Relaxed structures: HfPd6Zn

Biaxial strain was applied to HfPd6Zn in the (001) plane. Positive strain is tensile. The atoms and the rest of the lattice relaxed, so that the only stress is the imposed one.

HfPd6Zn (P4/mmm), relaxed in LDA (GPAW):
{"group": "P4/mmm", "cell": {"a": 3.882, "c": 7.668}, "sites": [["Hf", "1a", 0, 0, 0], ["Pd", "1c", 0.5, 0.5, 0], ["Pd", "1d", 0.5, 0.5, 0.5], ["Pd", "4i", 0, 0.5, 0.2551], ["Zn", "1b", 0, 0, 0.5]]}

HfPd6Zn (P4/mmm), relaxed in r2SCAN+D3(BJ)-ATM (our DFT code):
{"group": "P4/mmm", "cell": {"a": 3.934, "c": 7.789}, "sites": [["Hf", "1a", 0, 0, 0], ["Pd", "1c", 0.5, 0.5, 0], ["Pd", "1d", 0.5, 0.5, 0.5], ["Pd", "4i", 0, 0.5, 0.2541], ["Zn", "1b", 0, 0, 0.5]]}

HfPd6Zn (P4/mmm), relaxed in mBEEF (VASP):
{"group": "P4/mmm", "cell": {"a": 3.912, "c": 7.807}, "sites": [["Hf", "1a", 0, 0, 0], ["Pd", "1c", 0.5, 0.5, 0], ["Pd", "1d", 0.5, 0.5, 0.5], ["Pd", "4i", 0, 0.5, 0.2523], ["Zn", "1b", 0, 0, 0.5]]}

HfPd6Zn (P4/mmm), -0.75% biaxial strain in the (001) plane, relaxed in r2SCAN (our DFT code):
{"group": "P4/mmm", "cell": {"a": 3.915, "c": 7.899}, "sites": [["Hf", "1a", 0, 0, 0], ["Pd", "1c", 0.5, 0.5, 0], ["Pd", "1d", 0.5, 0.5, 0.5], ["Pd", "4i", 0, 0.5, 0.2535], ["Zn", "1b", 0, 0, 0.5]]}

HfPd6Zn (P4/mmm), -0.75% biaxial strain in the (001) plane, relaxed in PBEsol (our DFT code):
{"group": "P4/mmm", "cell": {"a": 3.889, "c": 7.833}, "sites": [["Hf", "1a", 0, 0, 0], ["Pd", "1c", 0.5, 0.5, 0], ["Pd", "1d", 0.5, 0.5, 0.5], ["Pd", "4i", 0, 0.5, 0.2542], ["Zn", "1b", 0, 0, 0.5]]}

HfPd6Zn (P4/mmm), -0.75% biaxial strain in the (001) plane, relaxed in r2SCAN+D3(BJ)-ATM (our DFT code):
{"group": "P4/mmm", "cell": {"a": 3.905, "c": 7.876}, "sites": [["Hf", "1a", 0, 0, 0], ["Pd", "1c", 0.5, 0.5, 0], ["Pd", "1d", 0.5, 0.5, 0.5], ["Pd", "4i", 0, 0.5, 0.2538], ["Zn", "1b", 0, 0, 0.5]]}

HfPd6Zn (P4/mmm), -0.75% biaxial strain in the (001) plane, relaxed in HISS (our DFT code):
{"group": "P4/mmm", "cell": {"a": 3.92, "c": 7.922}, "sites": [["Hf", "1a", 0, 0, 0], ["Pd", "1c", 0.5, 0.5, 0], ["Pd", "1d", 0.5, 0.5, 0.5], ["Pd", "4i", 0, 0.5, 0.2505], ["Zn", "1b", 0, 0, 0.5]]}

HfPd6Zn (P4/mmm), +0.75% biaxial strain in the (001) plane, relaxed in r2SCAN (our DFT code):
{"group": "P4/mmm", "cell": {"a": 3.974, "c": 7.722}, "sites": [["Hf", "1a", 0, 0, 0], ["Pd", "1c", 0.5, 0.5, 0], ["Pd", "1d", 0.5, 0.5, 0.5], ["Pd", "4i", 0, 0.5, 0.2542], ["Zn", "1b", 0, 0, 0.5]]}

HfPd6Zn (P4/mmm), +0.75% biaxial strain in the (001) plane, relaxed in PBEsol (our DFT code):
{"group": "P4/mmm", "cell": {"a": 3.948, "c": 7.669}, "sites": [["Hf", "1a", 0, 0, 0], ["Pd", "1c", 0.5, 0.5, 0], ["Pd", "1d", 0.5, 0.5, 0.5], ["Pd", "4i", 0, 0.5, 0.2549], ["Zn", "1b", 0, 0, 0.5]]}

HfPd6Zn (P4/mmm), +0.75% biaxial strain in the (001) plane, relaxed in r2SCAN+D3(BJ)-ATM (our DFT code):
{"group": "P4/mmm", "cell": {"a": 3.964, "c": 7.7}, "sites": [["Hf", "1a", 0, 0, 0], ["Pd", "1c", 0.5, 0.5, 0], ["Pd", "1d", 0.5, 0.5, 0.5], ["Pd", "4i", 0, 0.5, 0.2545], ["Zn", "1b", 0, 0, 0.5]]}

HfPd6Zn (P4/mmm), +0.75% biaxial strain in the (001) plane, relaxed in HISS (our DFT code):
{"group": "P4/mmm", "cell": {"a": 3.979, "c": 7.752}, "sites": [["Hf", "1a", 0, 0, 0], ["Pd", "1c", 0.5, 0.5, 0], ["Pd", "1d", 0.5, 0.5, 0.5], ["Pd", "4i", 0, 0.5, 0.2514], ["Zn", "1b", 0, 0, 0.5]]}

HfPd6Zn (P4/mmm), +1.5% biaxial strain in the (001) plane, relaxed in r2SCAN (our DFT code):
{"group": "P4/mmm", "cell": {"a": 4.004, "c": 7.634}, "sites": [["Hf", "1a", 0, 0, 0], ["Pd", "1c", 0.5, 0.5, 0], ["Pd", "1d", 0.5, 0.5, 0.5], ["Pd", "4i", 0, 0.5, 0.2546], ["Zn", "1b", 0, 0, 0.5]]}

HfPd6Zn (P4/mmm), +1.5% biaxial strain in the (001) plane, relaxed in PBEsol (our DFT code):
{"group": "P4/mmm", "cell": {"a": 3.977, "c": 7.583}, "sites": [["Hf", "1a", 0, 0, 0], ["Pd", "1c", 0.5, 0.5, 0], ["Pd", "1d", 0.5, 0.5, 0.5], ["Pd", "4i", 0, 0.5, 0.2553], ["Zn", "1b", 0, 0, 0.5]]}

HfPd6Zn (P4/mmm), +1.5% biaxial strain in the (001) plane, relaxed in LDA (GPAW):
{"group": "P4/mmm", "cell": {"a": 3.94, "c": 7.503}, "sites": [["Hf", "1a", 0, 0, 0], ["Pd", "1c", 0.5, 0.5, 0], ["Pd", "1d", 0.5, 0.5, 0.5], ["Pd", "4i", 0, 0.5, 0.2558], ["Zn", "1b", 0, 0, 0.5]]}

HfPd6Zn (P4/mmm), +1.5% biaxial strain in the (001) plane, relaxed in r2SCAN+D3(BJ)-ATM (our DFT code):
{"group": "P4/mmm", "cell": {"a": 3.993, "c": 7.612}, "sites": [["Hf", "1a", 0, 0, 0], ["Pd", "1c", 0.5, 0.5, 0], ["Pd", "1d", 0.5, 0.5, 0.5], ["Pd", "4i", 0, 0.5, 0.2548], ["Zn", "1b", 0, 0, 0.5]]}

HfPd6Zn (P4/mmm), +1.5% biaxial strain in the (001) plane, relaxed in mBEEF (VASP):
{"group": "P4/mmm", "cell": {"a": 3.97, "c": 7.615}, "sites": [["Hf", "1a", 0, 0, 0], ["Pd", "1c", 0.5, 0.5, 0], ["Pd", "1d", 0.5, 0.5, 0.5], ["Pd", "4i", 0, 0.5, 0.2531], ["Zn", "1b", 0, 0, 0.5]]}

HfPd6Zn (P4/mmm), +1.5% biaxial strain in the (001) plane, relaxed in HISS (our DFT code):
{"group": "P4/mmm", "cell": {"a": 4.009, "c": 7.674}, "sites": [["Hf", "1a", 0, 0, 0], ["Pd", "1c", 0.5, 0.5, 0], ["Pd", "1d", 0.5, 0.5, 0.5], ["Pd", "4i", 0, 0.5, 0.2518], ["Zn", "1b", 0, 0, 0.5]]}

HfPd6Zn (P4/mmm), +1.5% biaxial strain in the (001) plane, relaxed in HSE06 (our DFT code):
{"group": "P4/mmm", "cell": {"a": 4.016, "c": 7.663}, "sites": [["Hf", "1a", 0, 0, 0], ["Pd", "1c", 0.5, 0.5, 0], ["Pd", "1d", 0.5, 0.5, 0.5], ["Pd", "4i", 0, 0.5, 0.2525], ["Zn", "1b", 0, 0, 0.5]]}

HfPd6Zn (P4/mmm), +1.5% biaxial strain in the (001) plane, other dimensions held, relaxed in r2SCAN (our DFT code):
{"group": "P4/mmm", "cell": {"a": 4.004, "c": 7.811}, "sites": [["Hf", "1a", 0, 0, 0], ["Pd", "1c", 0.5, 0.5, 0], ["Pd", "1d", 0.5, 0.5, 0.5], ["Pd", "4i", 0, 0.5, 0.2531], ["Zn", "1b", 0, 0, 0.5]]}

HfPd6Zn (P4/mmm), +1.5% biaxial strain in the (001) plane, other dimensions held, relaxed in PBEsol (our DFT code):
{"group": "P4/mmm", "cell": {"a": 3.977, "c": 7.751}, "sites": [["Hf", "1a", 0, 0, 0], ["Pd", "1c", 0.5, 0.5, 0], ["Pd", "1d", 0.5, 0.5, 0.5], ["Pd", "4i", 0, 0.5, 0.254], ["Zn", "1b", 0, 0, 0.5]]}

HfPd6Zn (P4/mmm), +1.5% biaxial strain in the (001) plane, other dimensions held, relaxed in r2SCAN+D3(BJ)-ATM (our DFT code):
{"group": "P4/mmm", "cell": {"a": 3.993, "c": 7.789}, "sites": [["Hf", "1a", 0, 0, 0], ["Pd", "1c", 0.5, 0.5, 0], ["Pd", "1d", 0.5, 0.5, 0.5], ["Pd", "4i", 0, 0.5, 0.2534], ["Zn", "1b", 0, 0, 0.5]]}

HfPd6Zn (P4/mmm), +1.5% biaxial strain in the (001) plane, other dimensions held, relaxed in HISS (our DFT code):
{"group": "P4/mmm", "cell": {"a": 4.009, "c": 7.835}, "sites": [["Hf", "1a", 0, 0, 0], ["Pd", "1c", 0.5, 0.5, 0], ["Pd", "1d", 0.5, 0.5, 0.5], ["Pd", "4i", 0, 0.5, 0.2501], ["Zn", "1b", 0, 0, 0.5]]}
